Relaxed structures: NbTaO4

Sheets with different numbers of (100) layers were taken from layered NbTaO4, stacked as in the bulk. Indices refer to the conventional cell of the ordered crystal (Cm). On the hexagonal axes of the simpler crystal in which Nb and Ta aren't told apart, (100) is of the type {0001}. Each sheet stands free in vacuum, and its atoms and in-plane lattice relaxed.

A sheet of NbTaO4 (Cm), 1 layer, relaxed in PBE+D3(BJ) (GPAW):
6
Lattice="5.1762 0 0 0 2.9398 0 0 0 15.3631" pbc="T T F"
O 1.671 0 6.505
O 4.314 1.47 6.491
Ta 0.034 0 7.681
Nb 2.663 1.47 7.681
O 1.671 0 8.858
O 4.314 1.47 8.872

A sheet of NbTaO4 (Cm), 2 layers, relaxed in PBE+D3(BJ) (GPAW):
12
Lattice="5.1755 0 0 0 2.9389 0 0 0 20.24" pbc="T T F"
O 1.667 0 6.48
O 4.308 1.469 6.466
Ta 0.03 0 7.656
Nb 2.658 1.469 7.659
O 1.665 0 8.831
O 4.31 1.469 8.844
O 0.006 0 11.396
O 2.54 1.469 11.406
Nb 3.53 0 12.581
Ta 0.904 1.469 12.583
O 0.005 0 13.773
O 2.54 1.469 13.759
